Relaxed structures: MnAu2Sn

A uniaxial stress strained MnAu2Sn along [111]. Positive strain is tensile. The atoms and the rest of the lattice relaxed, so that the only stress is the imposed one.

MnAu2Sn (Fm-3m), spin-polarized, relaxed in MS2 (GPAW):
{"group": "Fm-3m", "cell": {"a": 6.608}, "sites": [["Au", "8c", 0.25, 0.25, 0.25], ["Mn", "4a", 0, 0, 0], ["Sn", "4b", 0, 0, 0.5]]}

MnAu2Sn (Fm-3m), -1.5% uniaxial strain along [111], spin-polarized, relaxed in PBEsol (VASP):
{"group": "R-3m", "cell": {"a": 4.689, "c": 11.253}, "sites": [["Au", "6c", 0, 0, 0.2489], ["Mn", "3a", 0, 0, 0], ["Sn", "3b", 0, 0, 0.5]]}

MnAu2Sn (Fm-3m), -1.5% uniaxial strain along [111], spin-polarized, relaxed in MS2 (GPAW):
{"group": "R-3m", "cell": {"a": 4.697, "c": 11.273}, "sites": [["Au", "6c", 0, 0, 0.2492], ["Mn", "3a", 0, 0, 0], ["Sn", "3b", 0, 0, 0.5]]}

MnAu2Sn (Fm-3m), -0.75% uniaxial strain along [111], spin-polarized, relaxed in PBEsol (VASP):
{"group": "R-3m", "cell": {"a": 4.677, "c": 11.338}, "sites": [["Au", "6c", 0, 0, 0.2494], ["Mn", "3a", 0, 0, 0], ["Sn", "3b", 0, 0, 0.5]]}

MnAu2Sn (Fm-3m), -0.75% uniaxial strain along [111], spin-polarized, relaxed in MS2 (GPAW):
{"group": "R-3m", "cell": {"a": 4.685, "c": 11.359}, "sites": [["Au", "6c", 0, 0, 0.2496], ["Mn", "3a", 0, 0, 0], ["Sn", "3b", 0, 0, 0.5]]}

MnAu2Sn (Fm-3m), +0.75% uniaxial strain along [111], spin-polarized, relaxed in PBEsol (VASP):
{"group": "R-3m", "cell": {"a": 4.65, "c": 11.51}, "sites": [["Au", "6c", 0, 0, 0.2506], ["Mn", "3a", 0, 0, 0], ["Sn", "3b", 0, 0, 0.5]]}

MnAu2Sn (Fm-3m), +0.75% uniaxial strain along [111], spin-polarized, relaxed in MS2 (GPAW):
{"group": "R-3m", "cell": {"a": 4.66, "c": 11.531}, "sites": [["Au", "6c", 0, 0, 0.2505], ["Mn", "3a", 0, 0, 0], ["Sn", "3b", 0, 0, 0.5]]}

MnAu2Sn (Fm-3m), +1.5% uniaxial strain along [111], spin-polarized, relaxed in PBEsol (VASP):
{"group": "R-3m", "cell": {"a": 4.637, "c": 11.595}, "sites": [["Au", "6c", 0, 0, 0.2514], ["Mn", "3a", 0, 0, 0], ["Sn", "3b", 0, 0, 0.5]]}

MnAu2Sn (Fm-3m), +1.5% uniaxial strain along [111], spin-polarized, relaxed in LDA (GPAW):
{"group": "R-3m", "cell": {"a": 4.591, "c": 11.48}, "sites": [["Au", "6c", 0, 0, 0.2512], ["Mn", "3a", 0, 0, 0], ["Sn", "3b", 0, 0, 0.5]]}

MnAu2Sn (Fm-3m), +1.5% uniaxial strain along [111], spin-polarized, relaxed in MS2 (GPAW):
{"group": "R-3m", "cell": {"a": 4.647, "c": 11.617}, "sites": [["Au", "6c", 0, 0, 0.251], ["Mn", "3a", 0, 0, 0], ["Sn", "3b", 0, 0, 0.5]]}

MnAu2Sn (Fm-3m), +1.5% uniaxial strain along [111], other dimensions held, spin-polarized, relaxed in PBEsol (VASP):
{"group": "R-3m", "cell": {"a": 4.664, "c": 11.595}, "sites": [["Au", "6c", 0, 0, 0.251], ["Mn", "3a", 0, 0, 0], ["Sn", "3b", 0, 0, 0.5]]}

MnAu2Sn (Fm-3m), +1.5% uniaxial strain along [111], other dimensions held, spin-polarized, relaxed in MS2 (GPAW):
{"group": "R-3m", "cell": {"a": 4.672, "c": 11.617}, "sites": [["Au", "6c", 0, 0, 0.2507], ["Mn", "3a", 0, 0, 0], ["Sn", "3b", 0, 0, 0.5]]}
